Relaxed structures: Ba2TiRuO6

In Ba2TiRuO6, every Ba atom was replaced by Sr or Pb. Each began in the structure of Ba2TiRuO6, and the atoms and the lattice relaxed within its symmetry.

Sr2TiRuO6 (P4/mmm), spin-polarized, unstable to distortion according to a learned potential, relaxed in PBEsol:
{"group": "P4/mmm", "cell": {"a": 3.874, "c": 7.853}, "sites": [["O", "2e", 0, 0.5, 0.5], ["O", "2f", 0, 0.5, 0], ["O", "2g", 0, 0, 0.2541], ["Ru", "1a", 0, 0, 0], ["Sr", "2h", 0.5, 0.5, 0.2556], ["Ti", "1b", 0, 0, 0.5]]}

Pb2TiRuO6 (P4/mmm), spin-polarized, unstable to distortion according to a learned potential, relaxed in PBEsol (doubtful):
{"group": "P4/mmm", "cell": {"a": 3.9, "c": 7.904}, "sites": [["O", "2e", 0, 0.5, 0.5], ["O", "2f", 0, 0.5, 0], ["O", "2g", 0, 0, 0.2539], ["Pb", "2h", 0.5, 0.5, 0.2562], ["Ru", "1a", 0, 0, 0], ["Ti", "1b", 0, 0, 0.5]]}

Sr2TiRuO6 (P4/mmm), held on the lattice of Ba2TiRuO6, spin-polarized, relaxed in PBEsol:
{"group": "P4/mmm", "cell": {"a": 3.95, "c": 7.985}, "sites": [["O", "2e", 0, 0.5, 0.5], ["O", "2f", 0, 0.5, 0], ["O", "2g", 0, 0, 0.2543], ["Ru", "1a", 0, 0, 0], ["Sr", "2h", 0.5, 0.5, 0.2561], ["Ti", "1b", 0, 0, 0.5]]}
